Relaxed structures: PrCuSb2

Films of PrCuSb2 with (100) faces were cut to different thicknesses. Each has the bulk's composition, and bare surfaces. The in-plane lattice was held at the bulk's, and all atoms relaxed.

PrCuSb2 (P4/nmm), spin-polarized, relaxed in PBEsol (VASP):
{"group": "P4/nmm", "origin": 2, "cell": {"a": 4.316, "c": 9.747}, "sites": [["Cu", "2a", 0.25, 0.75, 0], ["Pr", "2c", 0.25, 0.25, 0.7539], ["Sb", "2b", 0.25, 0.75, 0.5], ["Sb", "2c", 0.25, 0.25, 0.1568]]}

PrCuSb2 (P4/nmm), spin-polarized, relaxed in r2SCAN (our DFT code):
{"group": "P4/nmm", "origin": 2, "cell": {"a": 4.334, "c": 10.365}, "sites": [["Cu", "2a", 0.25, 0.75, 0], ["Pr", "2c", 0.25, 0.25, 0.7497], ["Sb", "2b", 0.25, 0.75, 0.5], ["Sb", "2c", 0.25, 0.25, 0.1476]]}

The (100) surface of PrCuSb2 (P4/nmm), 4.3 Å film, spin-polarized, relaxed in PBEsol (VASP):
8
Lattice="4.3162 0 0 0 9.7468 0 0 0 15.1525" pbc="T T F"
Sb 2.158 0.116 5.969
Pr 0 7.608 6.605
Cu 0 1.245 6.788
Sb 0 4.251 6.769
Sb 2.158 5.496 8.384
Cu 2.158 8.502 8.364
Pr 2.158 2.139 8.548
Sb 0 9.631 9.183

The (100) surface of PrCuSb2 (P4/nmm), 6.5 Å film, spin-polarized, relaxed in PBEsol (VASP):
12
Lattice="4.3162 0 0 0 9.7468 0 0 0 17.3051" pbc="T T F"
Sb 2.158 8.546 6.323
Pr 2.158 2.288 6.465
Sb 0 4.685 6.455
Cu 0 9.701 6.973
Cu 2.158 0.018 8.653
Sb 0 1.881 8.653
Sb 2.158 4.715 8.653
Pr 0 7.201 8.653
Cu 0 9.701 10.332
Pr 2.158 2.288 10.84
Sb 0 4.685 10.85
Sb 2.158 8.546 10.982
